Computed properties of Sr3Sc2Cu2O5Te2 (I4/mmm)

This crystal was derived from Sr3Sc2Cu2O5Se2 (I4/mmm) by replacing Se by Te.

How was it computed?
The geometry is from HSE06 (our DFT code, 420 eV cutoff) under symmetry constraints. Values from r2SCAN (our DFT code) and the machine-learned potential MACE-MPA-0+D3(BJ) follow a separate relaxation.

Computing times, on virtual CPUs of a shared Intel Xeon server
Method | k-points | One run
HSE06 (our DFT code) | 6×6×6 | 1.7 min on 8 CPUs
r2SCAN (our DFT code) | 6×6×6 | 88 s on 1 CPU
mBEEF (VASP) | 6×6×6 | not given
r2SCAN (our DFT code, second run) | 6×6×6 | 61 s on 1 CPU
DD-PBE0 (our DFT code) | 4×4×4 | 56 s on 4 CPUs
MACE-MPA-0+D3(BJ) | n/a | under 1 s on 1 CPU
One run is the wall time to compute the 14-atom cell from scratch, at fixed geometry with those k-points, plus any analysis of its bands, orbitals and charges, which differs between methods. One run of DD-PBE0 (our DFT code) leaves out the run for its permittivity.

Spin-orbit coupling is left out of the properties listed below, though the crystal holds Te.

Where are the atoms?
The crystal is tetragonal (I4/mmm). Its primitive cell in extended XYZ format, in Å:
14
Lattice="0 -4.1521 0 -4.1521 0 0 2.0761 -2.0761 -14.0909" pbc="T T T"
O -2.076 -2.076 0
O -2.076 -4.152 -11.892
O 0 -2.076 -2.199
O 0 -2.076 -11.892
O -2.076 -4.152 -2.199
Sc -2.076 -2.076 -1.959
Sc 0 -4.152 -12.132
Cu -2.076 -4.152 -7.045
Cu 0 -2.076 -7.045
Te -2.076 -2.076 -5.394
Te 0 -4.152 -8.697
Sr 0 0 0
Sr -2.076 -2.076 -10.399
Sr 0 -4.152 -3.691

What is known of its stability?
At 0 K, PBEsol in our DFT code finds it unstable, with imaginary vibration at the zone centre (down to 49i cm⁻¹).

What does the calculation predict?
Property | Method and value
Band gap (eV) | HSE06 gives 2.76, r2SCAN gives 2.15
Formation energy (eV/atom) | HSE06 gives −2.469, r2SCAN gives −2.548, MACE-MPA-0+D3(BJ) gives −2.438
Volume per atom (Å³) | HSE06 gives 17.35, r2SCAN gives 17.30, MACE-MPA-0+D3(BJ) gives 17.04
Harmonic-mean hole mass (m_e) | r2SCAN gives 0.64